Relaxed structures: CaS

Films of CaS with (001) faces were cut to different thicknesses. Each has the bulk's composition, and bare surfaces. The in-plane lattice was held at the bulk's, and all atoms relaxed.

CaS (Fm-3m), relaxed in PW91 (GPAW):
{"group": "Fm-3m", "cell": {"a": 5.709}, "sites": [["Ca", "4a", 0, 0, 0], ["S", "4b", 0, 0, 0.5]]}

The (001) surface of CaS (Fm-3m), 5.6 Å film, relaxed in PBEsol (VASP):
4
Lattice="3.9871 0 0 0 3.9871 0 0 0 15.8204" pbc="T T F"
S 0 0 6.459
Ca 1.994 1.994 6.592
Ca 0 0 9.228
S 1.994 1.994 9.362

The (001) surface of CaS (Fm-3m), 5.6 Å film, relaxed in PW91 (GPAW):
4
Lattice="4.0373 0 0 0 4.0373 0 0 0 15.8204" pbc="T T F"
S 0 0 6.44
Ca 2.019 2.019 6.581
Ca 0 0 9.239
S 2.019 2.019 9.381

The (001) surface of CaS (Fm-3m), 8.5 Å film, relaxed in PBEsol (VASP):
6
Lattice="3.9871 0 0 0 3.9871 0 0 0 18.6408" pbc="T T F"
S 0 0 6.477
Ca 1.994 1.994 6.567
Ca 0 0 9.32
S 1.994 1.994 9.32
Ca 1.994 1.994 12.074
S 0 0 12.163

The (001) surface of CaS (Fm-3m), 8.5 Å film, relaxed in PW91 (GPAW):
6
Lattice="4.0373 0 0 0 4.0373 0 0 0 18.6408" pbc="T T F"
S 0 0 6.439
Ca 2.019 2.019 6.536
Ca 0 0 9.32
S 2.019 2.019 9.32
Ca 2.019 2.019 12.105
S 0 0 12.202

The (001) surface of CaS (Fm-3m), 11.3 Å film, relaxed in PBEsol (VASP):
8
Lattice="3.9871 0 0 0 3.9871 0 0 0 21.4612" pbc="T T F"
S 0 0 6.471
Ca 1.994 1.994 6.574
Ca 0 0 9.3
S 1.994 1.994 9.334
S 0 0 12.127
Ca 1.994 1.994 12.161
Ca 0 0 14.888
S 1.994 1.994 14.99

The (001) surface of CaS (Fm-3m), 11.3 Å film, relaxed in PW91 (GPAW):
8
Lattice="4.0373 0 0 0 4.0373 0 0 0 21.4612" pbc="T T F"
S 0 0 6.416
Ca 2.019 2.019 6.525
Ca 0 0 9.28
S 2.019 2.019 9.316
S 0 0 12.146
Ca 2.019 2.019 12.181
Ca 0 0 14.936
S 2.019 2.019 15.045

The (001) surface of CaS (Fm-3m), 14.1 Å film, relaxed in PBEsol (VASP):
10
Lattice="3.9871 0 0 0 3.9871 0 0 0 24.2816" pbc="T T F"
S 0 0 6.473
Ca 1.994 1.994 6.571
Ca 0 0 9.305
S 1.994 1.994 9.329
S 0 0 12.141
Ca 1.994 1.994 12.141
Ca 0 0 14.976
S 1.994 1.994 14.953
Ca 1.994 1.994 17.71
S 0 0 17.809

The (001) surface of CaS (Fm-3m), 14.1 Å film, relaxed in PW91 (GPAW):
10
Lattice="4.0373 0 0 0 4.0373 0 0 0 24.2816" pbc="T T F"
S 0 0 6.399
Ca 2.019 2.019 6.504
Ca 0 0 9.267
S 2.019 2.019 9.292
S 0 0 12.141
Ca 2.019 2.019 12.141
Ca 0 0 15.015
S 2.019 2.019 14.989
Ca 2.019 2.019 17.778
S 0 0 17.883
